Relaxed structures: Hg7ZnTe8

One point defect at a time was put into Hg7ZnTe8: Te vacancy (site 4 of 5); Hg vacancy (site 4 of 4); Te interstitial. The perfect cell has 32 atoms. Its lattice was held, and the atoms relaxed.

Hg7ZnTe8 (Amm2), relaxed in r2SCAN+D3(BJ)-ATM:
{"group": "Amm2", "cell": {"a": 4.58, "b": 18.32, "c": 12.989}, "sites": [["Hg", "2b", 0.5, 0, 0.877], ["Hg", "4d", 0, 0.122, 0.6173], ["Hg", "4d", 0, 0.1225, 0.133], ["Hg", "4e", 0.5, 0.2482, 0.8747], ["Te", "2a", 0, 0, 0.2656], ["Te", "2a", 0, 0, 0.7498], ["Te", "4d", 0, 0.2462, 0.7472], ["Te", "4e", 0.5, 0.1195, 0.4894], ["Te", "4e", 0.5, 0.1246, 0.0049], ["Zn", "2b", 0.5, 0, 0.3746]]}

A neutral Te vacancy (site 4 of 5) in Hg7ZnTe8 (Amm2), 32-atom cell, relaxed in r2SCAN:
31
Lattice="9.2039 0 0 -4.6019 -9.2023 -6.5244 4.6019 9.2023 -6.5244" pbc="T T T"
Hg 0.096 -1.865 -11.557
Hg 4.506 -1.865 -11.557
Te 4.598 0.189 -9.616
Te 9.208 0.189 -9.616
Te 4.894 4.795 -9.635
Te 8.911 4.795 -9.635
Hg 11.505 4.961 -8.83
Zn 6.903 -0.343 -8.43
Hg 2.301 -4.734 -8.3
Hg -2.301 -4.636 -8.221
Zn 2.301 0.037 -8.103
Te 2.301 -2.213 -6.759
Te 2.301 2.377 -6.845
Te 6.903 -2.229 -6.617
Te 6.903 6.756 -6.619
Te -2.301 -6.914 -6.529
Te 2.301 -6.837 -6.465
Hg 6.903 1.854 -6.479
Te 11.505 6.921 -6.52
Hg 0.088 -2.323 -5.002
Hg 4.514 -2.323 -5.002
Hg -0.062 -6.555 -4.844
Hg 4.664 -6.555 -4.844
Hg 4.139 2.39 -4.734
Hg 9.666 2.39 -4.734
Te 4.597 4.775 -3.39
Te 9.208 4.775 -3.39
Te 4.632 0.043 -3.324
Te 9.174 0.043 -3.324
Hg 2.301 -0.144 -1.658
Hg 6.903 0.044 -1.546

A neutral Te vacancy (site 4 of 5) in Hg7ZnTe8 (Amm2), 32-atom cell, relaxed in PBEsol:
31
Lattice="9.1263 0 0 -4.5632 -9.1181 -6.4572 4.5632 9.1181 -6.4572" pbc="T T T"
Hg 0.108 -1.94 -11.453
Hg 4.455 -1.94 -11.453
Te 4.553 0.162 -9.562
Te 9.136 0.162 -9.562
Te 4.856 4.758 -9.526
Te 8.834 4.758 -9.526
Hg 11.408 4.897 -8.617
Zn 6.845 -0.297 -8.341
Hg -2.282 -4.573 -8.186
Hg 2.282 -4.584 -8.158
Zn 2.282 0.053 -8.072
Te 2.282 2.378 -6.803
Te 2.282 -2.145 -6.659
Te 6.845 -2.212 -6.567
Te 6.845 6.705 -6.64
Te 11.408 6.903 -6.479
Te -2.282 -6.779 -6.437
Te 2.282 -6.752 -6.42
Hg 6.845 1.585 -6.211
Hg 0.054 -2.305 -4.935
Hg 4.509 -2.305 -4.935
Hg -0.02 -6.53 -4.762
Hg 4.583 -6.53 -4.762
Hg 4.153 2.362 -4.744
Hg 9.537 2.362 -4.744
Te 4.578 4.725 -3.372
Te 9.111 4.725 -3.372
Te 4.569 0.049 -3.293
Te 9.12 0.049 -3.293
Hg 2.282 -0.014 -1.566
Hg 6.845 0.091 -1.593

A neutral Te vacancy (site 4 of 5) in Hg7ZnTe8 (Amm2), 32-atom cell, relaxed in r2SCAN+D3(BJ)-ATM:
31
Lattice="9.1596 0 0 -4.5798 -9.1601 -6.4947 4.5798 9.1601 -6.4947" pbc="T T T"
Hg 0.104 -1.853 -11.505
Hg 4.476 -1.853 -11.505
Te 4.576 0.191 -9.57
Te 9.163 0.191 -9.57
Te 4.886 4.769 -9.567
Te 8.854 4.769 -9.567
Hg 11.45 4.933 -8.78
Zn 6.87 -0.34 -8.379
Hg 2.29 -4.723 -8.254
Hg -2.29 -4.622 -8.183
Zn 2.29 0.029 -8.073
Te 2.29 2.369 -6.83
Te 2.29 -2.21 -6.726
Te 6.87 -2.226 -6.576
Te 6.87 6.704 -6.603
Te -2.29 -6.893 -6.498
Hg 6.87 1.902 -6.481
Te 11.45 6.878 -6.482
Te 2.29 -6.816 -6.427
Hg 0.09 -2.318 -4.967
Hg 4.49 -2.318 -4.967
Hg -0.064 -6.517 -4.816
Hg 4.644 -6.517 -4.816
Hg 4.134 2.39 -4.736
Hg 9.606 2.39 -4.736
Te 4.579 4.759 -3.376
Te 9.16 4.759 -3.376
Te 4.615 0.051 -3.318
Te 9.124 0.051 -3.318
Hg 2.29 -0.154 -1.667
Hg 6.87 0.033 -1.538

A neutral Hg vacancy (site 4 of 4) in Hg7ZnTe8 (Amm2), 32-atom cell, relaxed in r2SCAN:
{"group": "Imm2", "cell": {"a": 9.204, "b": 18.405, "c": 13.049}, "sites": [["Hg", "2a", 0, 0, 0.1071], ["Hg", "4d", 0, 0.2463, 0.1264], ["Hg", "4d", 0, 0.2551, 0.6333], ["Hg", "8e", 0.2366, 0.3754, 0.8755], ["Hg", "8e", 0.2489, 0.1149, 0.8747], ["Te", "4c", 0.226, 0.5, 0.5143], ["Te", "4c", 0.2493, 0.5, 0.0122], ["Te", "4d", 0, 0.119, 0.7428], ["Te", "4d", 0, 0.1218, 0.2537], ["Te", "4d", 0, 0.3802, 0.2418], ["Te", "4d", 0, 0.3873, 0.7407], ["Te", "8e", 0.2487, 0.2531, 0.497], ["Zn", "2a", 0, 0, 0.6223], ["Zn", "2b", 0, 0.5, 0.1248]]}

A neutral Hg vacancy (site 4 of 4) in Hg7ZnTe8 (Amm2), 32-atom cell, relaxed in PBEsol:
{"group": "Imm2", "cell": {"a": 9.126, "b": 18.236, "c": 12.914}, "sites": [["Hg", "2a", 0, 0, 0.109], ["Hg", "4d", 0, 0.2474, 0.1262], ["Hg", "4d", 0, 0.2548, 0.6324], ["Hg", "8e", 0.2361, 0.3762, 0.8739], ["Hg", "8e", 0.2491, 0.1153, 0.8762], ["Te", "4c", 0.2238, 0.5, 0.5167], ["Te", "4c", 0.2492, 0.5, 0.0117], ["Te", "4d", 0, 0.1193, 0.7441], ["Te", "4d", 0, 0.1222, 0.2532], ["Te", "4d", 0, 0.3803, 0.2431], ["Te", "4d", 0, 0.3892, 0.7373], ["Te", "8e", 0.249, 0.2522, 0.4966], ["Zn", "2a", 0, 0, 0.6229], ["Zn", "2b", 0, 0.5, 0.1248]]}

A neutral Hg vacancy (site 4 of 4) in Hg7ZnTe8 (Amm2), 32-atom cell, relaxed in r2SCAN+D3(BJ)-ATM:
{"group": "Imm2", "cell": {"a": 9.16, "b": 18.32, "c": 12.989}, "sites": [["Hg", "2a", 0, 0, 0.1061], ["Hg", "4d", 0, 0.2463, 0.1266], ["Hg", "4d", 0, 0.2551, 0.6335], ["Hg", "8e", 0.2359, 0.3757, 0.8749], ["Hg", "8e", 0.2492, 0.1147, 0.8753], ["Te", "4c", 0.2238, 0.5, 0.5159], ["Te", "4c", 0.2493, 0.5, 0.0122], ["Te", "4d", 0, 0.1189, 0.7433], ["Te", "4d", 0, 0.1216, 0.2537], ["Te", "4d", 0, 0.3803, 0.242], ["Te", "4d", 0, 0.3885, 0.739], ["Te", "8e", 0.2488, 0.2528, 0.4967], ["Zn", "2a", 0, 0, 0.6223], ["Zn", "2b", 0, 0.5, 0.1247]]}

A neutral Te interstitial in Hg7ZnTe8 (Amm2), 32-atom cell, relaxed in r2SCAN (doubtful: the cell, or its vacuum, may be too small for this result):
33
Lattice="9.2039 0 0 -4.6019 -9.2023 -6.5244 4.6019 9.2023 -6.5244" pbc="T T T"
Hg 4.607 -0.764 -12.079
Hg -0.01 -2.387 -11.173
Hg 9.142 2.279 -10.811
Hg 4.614 2.562 -10.329
Te 0.011 -4.711 -9.587
Te -0.005 -0.102 -9.401
Te 4.598 -0.019 -9.277
Te 4.608 5.063 -9.343
Hg 6.574 -4.873 -8.393
Hg 2.652 -4.82 -8.357
Zn 2.257 -0.104 -7.933
Zn 6.94 -0.111 -7.933
Hg 11.324 4.514 -7.926
Hg 7.105 4.55 -7.897
Te -2.937 -7.085 -6.708
Te 2.988 -7.096 -6.748
Te 2.349 -2.419 -6.662
Te 6.835 -2.433 -6.683
Te 0.024 -7.262 -6.524
Te 2.312 2.126 -6.484
Te 6.879 2.133 -6.499
Te 11.49 6.93 -6.341
Te 6.906 6.955 -6.335
Hg -0.022 -2.598 -5.202
Hg 4.605 -1.94 -5.038
Hg 4.603 2.267 -4.777
Hg 9.186 2.549 -4.849
Te 0.005 -0.066 -3.73
Te 9.209 5.029 -3.688
Te 4.602 -4.396 -3.215
Te 4.605 -0.023 -3.075
Hg 7.256 -0.374 -1.823
Hg 1.952 -0.319 -1.805

A neutral Te interstitial in Hg7ZnTe8 (Amm2), 32-atom cell, relaxed in r2SCAN+D3(BJ)-ATM (doubtful: the cell, or its vacuum, may be too small for this result):
33
Lattice="9.1596 0 0 -4.5798 -9.1601 -6.4947 4.5798 9.1601 -6.4947" pbc="T T T"
Hg 4.591 -0.731 -12.043
Hg -0.018 -2.38 -11.121
Hg 9.051 2.281 -10.749
Hg 4.602 2.557 -10.276
Te 0.014 -4.683 -9.525
Te -0.009 -0.099 -9.36
Te 4.59 5.053 -9.287
Te 4.574 -0.024 -9.239
Hg 6.525 -4.881 -8.361
Hg 2.661 -4.806 -8.323
Zn 2.244 -0.108 -7.9
Zn 6.906 -0.12 -7.898
Hg 11.266 4.47 -7.903
Hg 7.084 4.532 -7.847
Te -2.912 -7.059 -6.656
Te 2.999 -7.079 -6.73
Te 6.792 -2.436 -6.659
Te 2.342 -2.417 -6.636
Te 0.041 -7.202 -6.504
Te 6.843 2.118 -6.468
Te 2.3 2.108 -6.446
Te 6.875 6.926 -6.293
Te 11.425 6.883 -6.309
Hg -0.026 -2.619 -5.192
Hg 4.582 -1.898 -5.018
Hg 9.134 2.548 -4.815
Hg 4.583 2.27 -4.746
Te 0.01 -0.07 -3.735
Te 9.173 5.036 -3.688
Te 4.576 -4.355 -3.208
Te 4.581 -0.01 -3.043
Hg 7.233 -0.404 -1.828
Hg 1.926 -0.315 -1.789
